Relaxed structures: La2Ag3Al

Shear strain was applied to La2Ag3Al between [001] and [010]. The strain is the decrease of the right angle between them, in hundredths of a radian. Indices refer to the conventional cell of the ordered crystal (Fmmm). On the hexagonal axes of the simpler crystal in which Al and Ag aren't told apart, [001] is of the type <10-10> and [010] is of the type <11-20>. Only the atoms relaxed in the strained cells.

La2Ag3Al (Fmmm), unstable to distortion according to a learned potential, relaxed in PBEsol:
{"group": "Fmmm", "cell": {"a": 6.962, "b": 9.554, "c": 16.607}, "sites": [["Ag", "8i", 0, 0, 0.1706], ["Ag", "16m", 0, 0.2415, 0.4152], ["Al", "8i", 0, 0, 0.334], ["La", "8f", 0.25, 0.25, 0.25], ["La", "8g", 0.2382, 0, 0]]}

La2Ag3Al (Fmmm), unstable to distortion according to a learned potential, relaxed in r2SCAN+rVV10:
{"group": "Fmmm", "cell": {"a": 7.191, "b": 9.56, "c": 16.667}, "sites": [["Ag", "8i", 0, 0, 0.1708], ["Ag", "16m", 0, 0.2413, 0.4153], ["Al", "8i", 0, 0, 0.3341], ["La", "8f", 0.25, 0.25, 0.25], ["La", "8g", 0.2381, 0, 0]]}

La2Ag3Al (Fmmm), +2.25% shear strain between [001] and [010], relaxed in r2SCAN:
{"group": "C2/m", "cell": {"a": 9.545, "b": 7.392, "c": 9.511, "beta": 118.82}, "sites": [["Ag", "4i", 0.1552, 0.5, 0.8303], ["Ag", "4i", 0.1707, 0, 0.3422], ["Ag", "4i", 0.173, 0, 0.8307], ["Al", "4i", 0.1667, 0.5, 0.3321], ["La", "4g", 0, 0.2395, 0], ["La", "4h", 0, 0.2497, 0.5]]}

La2Ag3Al (Fmmm), +2.25% shear strain between [001] and [010], relaxed in PBEsol:
{"group": "C2/m", "cell": {"a": 9.554, "b": 6.962, "c": 9.486, "beta": 118.94}, "sites": [["Ag", "4i", 0.1559, 0.5, 0.8305], ["Ag", "4i", 0.1704, 0, 0.3412], ["Ag", "4i", 0.1728, 0, 0.8305], ["Al", "4i", 0.1669, 0.5, 0.3321], ["La", "4g", 0, 0.2383, 0], ["La", "4h", 0, 0.2501, 0.5]]}

La2Ag3Al (Fmmm), +4.5% shear strain between [001] and [010], relaxed in r2SCAN:
{"group": "C2/m", "cell": {"a": 9.547, "b": 7.392, "c": 9.418, "beta": 117.84}, "sites": [["Ag", "4i", 0.1541, 0.5, 0.8301], ["Ag", "4i", 0.1703, 0, 0.3421], ["Ag", "4i", 0.1718, 0, 0.831], ["Al", "4i", 0.1675, 0.5, 0.3323], ["La", "4g", 0, 0.2398, 0], ["La", "4h", 0, 0.2494, 0.5]]}

La2Ag3Al (Fmmm), +4.5% shear strain between [001] and [010], relaxed in PBEsol:
{"group": "C2/m", "cell": {"a": 9.556, "b": 6.962, "c": 9.394, "beta": 117.96}, "sites": [["Ag", "4i", 0.1551, 0.5, 0.8305], ["Ag", "4i", 0.1703, 0, 0.3411], ["Ag", "4i", 0.1719, 0, 0.8306], ["Al", "4i", 0.1678, 0.5, 0.3322], ["La", "4g", 0, 0.2386, 0], ["La", "4h", 0, 0.2503, 0.5]]}

La2Ag3Al (Fmmm), +6.75% shear strain between [001] and [010], relaxed in r2SCAN:
{"group": "C2/m", "cell": {"a": 9.55, "b": 7.392, "c": 9.326, "beta": 116.85}, "sites": [["Ag", "4i", 0.1531, 0.5, 0.83], ["Ag", "4i", 0.1698, 0, 0.342], ["Ag", "4i", 0.1707, 0, 0.8314], ["Al", "4i", 0.1683, 0.5, 0.3325], ["La", "4g", 0, 0.2403, 0], ["La", "4h", 0, 0.2491, 0.5]]}

La2Ag3Al (Fmmm), +6.75% shear strain between [001] and [010], relaxed in PBEsol:
{"group": "C2/m", "cell": {"a": 9.559, "b": 6.962, "c": 9.301, "beta": 116.98}, "sites": [["Ag", "4i", 0.1545, 0.5, 0.8306], ["Ag", "4i", 0.17, 0, 0.341], ["Ag", "4i", 0.1709, 0, 0.8307], ["Al", "4i", 0.1687, 0.5, 0.3325], ["La", "4g", 0, 0.239, 0], ["La", "4h", 0, 0.2504, 0.5]]}

La2Ag3Al (Fmmm), +6.75% shear strain between [001] and [010], relaxed in r2SCAN+rVV10:
{"group": "C2/m", "cell": {"a": 9.565, "b": 7.191, "c": 9.329, "beta": 116.9}, "sites": [["Ag", "4i", 0.1539, 0.5, 0.8305], ["Ag", "4i", 0.17, 0, 0.3414], ["Ag", "4i", 0.171, 0, 0.8312], ["Al", "4i", 0.1683, 0.5, 0.3323], ["La", "4g", 0, 0.2391, 0], ["La", "4h", 0, 0.2493, 0.5]]}
